Relaxed structures: Pd4CuIn

One point defect at a time was put into Pd4CuIn: Cu vacancy; Pd vacancy (next to 3 Cu, 2 In and 7 Pd); Cu-on-Pd antisite (next to 2 Cu, 3 In and 7 Pd). The perfect cell has 36 atoms. Its lattice was held, and the atoms relaxed.

A neutral Cu vacancy in Pd4CuIn (C2/m), 36-atom cell, relaxed in r2SCAN:
{"group": "C2/m", "cell": {"a": 11.933, "b": 11.453, "c": 8.886, "beta": 116.19}, "sites": [["Cu", "2d", 0, 0.5, 0.5], ["Cu", "4g", 0, 0.335, 0], ["Cu", "4h", 0, 0.1695, 0.5], ["In", "4i", 0.2374, 0, 0.2405], ["In", "8j", 0.2485, 0.1668, 0.7491], ["Pd", "4i", 0.0803, 0, 0.7502], ["Pd", "4i", 0.0809, 0.5, 0.2452], ["Pd", "4i", 0.1583, 0, 0.5], ["Pd", "4i", 0.165, 0.5, 0.0017], ["Pd", "8j", 0.0798, 0.1706, 0.2502], ["Pd", "8j", 0.0822, 0.3368, 0.7471], ["Pd", "8j", 0.1592, 0.1689, 0.0001], ["Pd", "8j", 0.1629, 0.3366, 0.5024]]}

A neutral Cu vacancy in Pd4CuIn (C2/m), 36-atom cell, relaxed in PBEsol:
{"group": "C2/m", "cell": {"a": 11.813, "b": 11.45, "c": 8.793, "beta": 116.21}, "sites": [["Cu", "2d", 0, 0.5, 0.5], ["Cu", "4g", 0, 0.3349, 0], ["Cu", "4h", 0, 0.1695, 0.5], ["In", "4i", 0.237, 0, 0.24], ["In", "8j", 0.2484, 0.1668, 0.7491], ["Pd", "4i", 0.0799, 0, 0.7516], ["Pd", "4i", 0.0806, 0.5, 0.246], ["Pd", "4i", 0.1582, 0, 0.5], ["Pd", "4i", 0.1649, 0.5, 0.0014], ["Pd", "8j", 0.0796, 0.1705, 0.2511], ["Pd", "8j", 0.082, 0.3368, 0.7479], ["Pd", "8j", 0.1591, 0.169, 0.9998], ["Pd", "8j", 0.163, 0.3367, 0.5022]]}

A neutral Pd vacancy (next to 3 Cu, 2 In and 7 Pd) in Pd4CuIn (C2/m), 36-atom cell, relaxed in r2SCAN:
35
Lattice="-2.6422 5.7264 -5.3493 2.6422 5.7264 5.3493 8.8856 0 -0.0152" pbc="T T T"
Pd 2.546 5.726 -3.693
Pd -1.77 3.893 -3.628
Pd -1.77 7.56 -3.628
In 0.884 3.834 -2.701
In 5.306 5.726 -2.695
In 0.884 7.618 -2.701
Pd 3.571 3.815 -1.752
Pd 3.571 7.638 -1.752
Pd -0.834 1.939 -1.729
Pd -0.821 5.726 -1.69
Pd -0.834 9.514 -1.729
Pd 6.212 3.847 -0.874
Pd 1.78 5.726 -0.879
Pd 6.212 7.606 -0.874
Pd 1.804 1.83 -0.825
Pd 1.804 9.623 -0.825
Cu 4.46 1.944 -0.018
Cu 0.021 3.799 0.011
Cu 4.422 5.726 -0.008
Cu 0.021 7.653 0.011
Cu 4.46 9.509 -0.018
Pd 7.099 1.912 0.85
Pd 7.099 9.541 0.85
Pd 2.658 3.791 0.85
Pd 7.12 5.726 0.883
Pd 2.658 7.662 0.85
Pd 5.279 3.834 1.734
Pd 0.864 5.726 1.726
Pd 5.279 7.618 1.734
In 8.009 3.794 2.658
In 3.536 5.726 2.679
In 8.009 7.659 2.658
Pd 6.28 5.726 3.668
Pd 8.877 5.726 4.464
Cu 11.491 5.726 5.318

A neutral Pd vacancy (next to 3 Cu, 2 In and 7 Pd) in Pd4CuIn (C2/m), 36-atom cell, relaxed in PBEsol:
35
Lattice="-2.616 5.7248 -5.2954 2.616 5.7248 5.2954 8.7929 0 -0.0128" pbc="T T T"
Pd 2.534 5.725 -3.653
Pd -1.753 3.886 -3.59
Pd -1.753 7.563 -3.59
In 0.872 3.84 -2.68
In 5.252 5.725 -2.666
In 0.872 7.61 -2.68
Pd -0.827 1.937 -1.713
Pd 3.53 3.814 -1.732
Pd -0.822 5.725 -1.671
Pd 3.53 7.635 -1.732
Pd -0.827 9.513 -1.713
Pd 6.155 3.843 -0.86
Pd 1.768 5.725 -0.869
Pd 6.155 7.607 -0.86
Pd 1.793 1.838 -0.816
Pd 1.793 9.612 -0.816
Cu 4.413 1.942 -0.017
Cu 0.018 3.8 0.008
Cu 4.378 5.725 -0.006
Cu 0.018 7.649 0.008
Cu 4.413 9.508 -0.017
Pd 7.018 1.911 0.839
Pd 2.622 3.793 0.841
Pd 2.622 7.657 0.841
Pd 7.018 9.538 0.839
Pd 7.032 5.725 0.876
Pd 5.226 3.83 1.72
Pd 0.856 5.725 1.707
Pd 5.226 7.62 1.72
In 7.924 3.795 2.633
In 7.924 7.655 2.633
In 3.503 5.725 2.654
Pd 6.21 5.725 3.638
Pd 8.795 5.725 4.421
Cu 11.381 5.725 5.27

A neutral Cu-on-Pd antisite (next to 2 Cu, 3 In and 7 Pd) in Pd4CuIn (C2/m), 36-atom cell, relaxed in r2SCAN:
36
Lattice="-2.6422 5.7264 -5.3493 2.6422 5.7264 5.3493 8.8856 0 -0.0152" pbc="T T T"
Cu -2.639 5.726 -5.345
Pd 0.042 5.726 -4.451
Pd 7.111 3.864 -3.604
Pd 2.647 5.726 -3.634
Pd 7.111 7.589 -3.604
In 0.907 3.792 -2.689
In 5.31 5.726 -2.701
In 0.907 7.66 -2.689
Pd -0.842 1.909 -1.727
Pd 3.589 3.822 -1.727
Cu 7.995 5.726 -1.71
Pd 3.589 7.631 -1.727
Pd -0.842 9.543 -1.727
Pd 1.779 1.895 -0.855
Pd 6.248 3.864 -0.896
Pd 1.655 5.726 -0.911
Pd 6.248 7.589 -0.896
Pd 1.779 9.557 -0.855
Cu 4.452 1.922 -0.008
Cu -0.004 3.81 -0.01
Cu 4.434 5.726 -0.015
Cu -0.004 7.642 -0.01
Cu 4.452 9.53 -0.008
Pd 7.117 1.929 0.849
Pd 2.651 3.836 0.849
Pd 7.146 5.726 0.834
Pd 2.651 7.617 0.849
Pd 7.117 9.524 0.849
Pd 5.292 3.837 1.707
Pd 9.726 5.726 1.714
Pd 5.292 7.616 1.707
In 7.992 3.807 2.672
In 3.547 5.726 2.672
In 7.992 7.646 2.672
Pd 6.257 5.726 3.626
Pd 8.871 5.726 4.482

A neutral Cu-on-Pd antisite (next to 2 Cu, 3 In and 7 Pd) in Pd4CuIn (C2/m), 36-atom cell, relaxed in PBEsol:
36
Lattice="-2.616 5.7248 -5.2954 2.616 5.7248 5.2954 8.7929 0 -0.0128" pbc="T T T"
Cu -2.612 5.725 -5.292
Pd 0.029 5.725 -4.411
Pd -1.757 3.856 -3.557
Pd 2.621 5.725 -3.595
Pd -1.757 7.594 -3.557
In 0.894 3.797 -2.659
In 5.262 5.725 -2.668
In 0.894 7.653 -2.659
Pd -0.838 1.909 -1.71
Pd 3.549 3.821 -1.71
Cu 7.913 5.725 -1.696
Pd 3.549 7.629 -1.71
Pd -0.838 9.541 -1.71
Pd 6.188 3.856 -0.881
Pd 1.658 5.725 -0.893
Pd 6.188 7.593 -0.881
Pd 1.769 1.898 -0.845
Pd 1.769 9.552 -0.845
Cu 4.404 1.92 -0.006
Cu -0.003 3.811 -0.009
Cu 4.387 5.725 -0.013
Cu -0.003 7.639 -0.009
Cu 4.404 9.529 -0.006
Pd 7.034 1.925 0.841
Pd 2.617 3.832 0.841
Pd 7.06 5.725 0.825
Pd 2.617 7.617 0.841
Pd 7.034 9.525 0.841
Pd 5.24 3.832 1.692
Pd 9.629 5.725 1.7
Pd 5.24 7.617 1.692
In 7.908 3.807 2.645
In 3.511 5.725 2.646
In 7.908 7.642 2.645
Pd 6.187 5.725 3.589
Pd 8.786 5.725 4.439
